Crystal record: Cu3AsSe2S2 (Cmm2)

Cu3AsSe2S2 was modelled from Cu3TaS4 (P-43m) by replacing 50% of the S by Se in an ordered pattern, then replacing Ta by As.

How was it computed?
r2SCAN: meta-GGA DFT (VASP), gave the structure
PBE: plane-wave DFT (VASP), relaxed for itself
PET-MAD-S 1.6: machine-learned potential, relaxed for itself

Computing times, on virtual CPUs of a shared server
Method | k-points | One run
r2SCAN (VASP) | 7×7×7 | not given
r2SCAN (GPAW) | 7×7×7 | 3.8 min on 8 CPUs
PBE (VASP) | 7×7×7 | not given
MS2 (VASP) | 7×7×7 | not given
HSE06 (VASP) | 4×4×4 | not given
PET-MAD-S 1.6 | n/a | under 1 s on 1 CPU
One run is the wall time to compute the 8-atom cell from scratch, at fixed geometry with those k-points, plus any analysis of its bands, orbitals and charges, which differs between methods.

A machine-learned potential finds that this structure, once disturbed, distorts and gains at least 14 meV per atom. The density of states is a broadened average over interpolated bands, and can be 20% or more from the value at the Fermi level itself. The formation energy's elemental references include the S8 molecule.

Where are the atoms?
The crystal is orthorhombic (Cmm2). Its primitive cell in extended XYZ format, in Å:
8
Lattice="5.3928 0 0.0203 0 5.4149 0 0.0203 0 5.3928" pbc="T T T"
Se 1.811 3.991 3.603
Se 3.603 3.991 1.811
S 4.207 1.357 4.207
S 1.206 1.357 1.206
Cu 0.01 0.025 2.696
Cu 0 2.927 0
Cu 2.696 0.025 0.01
As 0 5.28 0

What is known of its stability?
At 0 K, PBE finds it unstable, with imaginary vibration at the zone centre (down to 50i cm⁻¹).

What does the calculation predict?
Method | Formation energy (eV/atom) | Volume per atom (Å³) | Density of states at E_F (states/eV per atom) | Highest phonon at Γ (cm⁻¹)
r2SCAN | −0.054 | 19.68 | 0.22 | n/a
PBE | −0.012 | 20.47 | 0.30 | 315
PET-MAD-S 1.6 | −0.046 | 19.65 | n/a | 344

It has no band gap in r2SCAN, and the states at the Fermi level are mainly Cu d and Se p.